Relaxed structures: Ga4TeSe2S

In Ga4TeSe2S, one Se atom in 8 (site 1 of 2) was replaced by P or Sb. All runs used one cell of 32 atoms, in which the atoms and the lattice relaxed.

Ga4TeSe2S (P3m1), relaxed in r2SCAN+D3(BJ) (VASP):
{"group": "P3m1", "cell": {"a": 3.797, "c": 16.189}, "sites": [["Ga", "1a", 0, 0, 0.1753], ["Ga", "1a", 0, 0, 0.3258], ["Ga", "1c", "2/3", "1/3", 0.6809], ["Ga", "1c", "2/3", "1/3", 0.8303], ["S", "1c", "2/3", "1/3", 0.3856], ["Se", "1a", 0, 0, 0.9008], ["Se", "1c", "2/3", "1/3", 0.1054], ["Te", "1a", 0, 0, 0.5958]]}

Ga4TeSe2S (P3m1), relaxed in PBE+D3(BJ) (VASP):
{"group": "P3m1", "cell": {"a": 3.811, "c": 16.066}, "sites": [["Ga", "1b", "1/3", "2/3", 0.6798], ["Ga", "1b", "1/3", "2/3", 0.8312], ["Ga", "1c", "2/3", "1/3", 0.1745], ["Ga", "1c", "2/3", "1/3", 0.327], ["S", "1b", "1/3", "2/3", 0.3884], ["Se", "1b", "1/3", "2/3", 0.1026], ["Se", "1c", "2/3", "1/3", 0.9038], ["Te", "1c", "2/3", "1/3", 0.5927]]}

P substituting for Se (site 1 of 2) in Ga4TeSe2S (P3m1), 1 in 8, spin-polarized, relaxed in r2SCAN+D3(BJ) (VASP):
{"group": "P3m1", "cell": {"a": 7.569, "c": 16.011}, "sites": [["Ga", "1a", 0, 0, 0.6759], ["Ga", "1a", 0, 0, 0.8282], ["Ga", "1b", "1/3", "2/3", 0.1661], ["Ga", "1b", "1/3", "2/3", 0.3177], ["Ga", "3d", 0.314, 0.157, 0.1631], ["Ga", "3d", 0.3331, 0.1666, 0.3151], ["Ga", "3d", 0.5002, 0.0003, 0.6754], ["Ga", "3d", 0.5003, 0.0006, 0.8276], ["P", "1a", 0, 0, 0.0966], ["S", "1b", "1/3", "2/3", 0.6146], ["S", "3d", 0.3331, 0.1666, 0.6145], ["Se", "1b", "1/3", "2/3", 0.8978], ["Se", "3d", 0.3333, 0.1667, 0.8985], ["Se", "3d", 0.5007, 0.0014, 0.0994], ["Te", "1a", 0, 0, 0.4059], ["Te", "3d", 0.5007, 0.0014, 0.4056]]}

P substituting for Se (site 1 of 2) in Ga4TeSe2S (P3m1), 1 in 8, spin-polarized, relaxed in PBE+D3(BJ) (VASP):
{"group": "P3m1", "cell": {"a": 7.588, "c": 15.885}, "sites": [["Ga", "1a", 0, 0, 0.6745], ["Ga", "1a", 0, 0, 0.8288], ["Ga", "1b", "1/3", "2/3", 0.1651], ["Ga", "1b", "1/3", "2/3", 0.3186], ["Ga", "3d", 0.312, 0.156, 0.1621], ["Ga", "3d", 0.3327, 0.1663, 0.316], ["Ga", "3d", 0.5001, 0.0003, 0.6744], ["Ga", "3d", 0.5003, 0.0006, 0.8287], ["P", "1a", 0, 0, 0.0922], ["S", "1b", "1/3", "2/3", 0.6117], ["S", "3d", 0.3333, 0.1666, 0.6116], ["Se", "1b", "1/3", "2/3", 0.9009], ["Se", "3d", 0.333, 0.1665, 0.9016], ["Se", "3d", 0.5009, 0.0019, 0.0966], ["Te", "1a", 0, 0, 0.4094], ["Te", "3d", 0.5008, 0.0015, 0.4087]]}

Sb substituting for Se (site 1 of 2) in Ga4TeSe2S (P3m1), 1 in 8, spin-polarized, relaxed in r2SCAN+D3(BJ) (VASP):
{"group": "P3m1", "cell": {"a": 7.596, "c": 16.32}, "sites": [["Ga", "1a", 0, 0, 0.6736], ["Ga", "1a", 0, 0, 0.8231], ["Ga", "1b", "1/3", "2/3", 0.1719], ["Ga", "1b", "1/3", "2/3", 0.3207], ["Ga", "3d", 0.0004, 0.5002, 0.673], ["Ga", "3d", 0.0006, 0.5003, 0.8223], ["Ga", "3d", 0.3243, 0.1622, 0.1715], ["Ga", "3d", 0.3347, 0.1673, 0.3199], ["S", "1b", "1/3", "2/3", 0.6134], ["S", "3d", 0.3332, 0.1666, 0.6139], ["Sb", "1a", 0, 0, 0.0805], ["Se", "1b", "1/3", "2/3", 0.8923], ["Se", "3d", 0.3345, 0.1673, 0.8913], ["Se", "3d", 0.501, 0.0019, 0.1057], ["Te", "1a", 0, 0, 0.4074], ["Te", "3d", 0.5, 0, 0.4081]]}

Sb substituting for Se (site 1 of 2) in Ga4TeSe2S (P3m1), 1 in 8, spin-polarized, relaxed in PBE+D3(BJ) (VASP):
{"group": "P3m1", "cell": {"a": 7.619, "c": 16.179}, "sites": [["Ga", "1a", 0, 0, 0.6727], ["Ga", "1a", 0, 0, 0.8243], ["Ga", "1b", "1/3", "2/3", 0.1701], ["Ga", "1b", "1/3", "2/3", 0.3212], ["Ga", "3d", 0.0004, 0.5002, 0.6725], ["Ga", "3d", 0.0007, 0.5004, 0.8239], ["Ga", "3d", 0.3228, 0.1614, 0.1698], ["Ga", "3d", 0.3346, 0.1673, 0.3204], ["S", "1b", "1/3", "2/3", 0.6111], ["S", "3d", 0.3334, 0.1667, 0.6114], ["Sb", "1a", 0, 0, 0.0759], ["Se", "1b", "1/3", "2/3", 0.8961], ["Se", "3d", 0.3344, 0.1672, 0.8951], ["Se", "3d", 0.5011, 0.0023, 0.1021], ["Te", "1a", 0, 0, 0.4103], ["Te", "3d", 0.5, 0.0001, 0.4109]]}
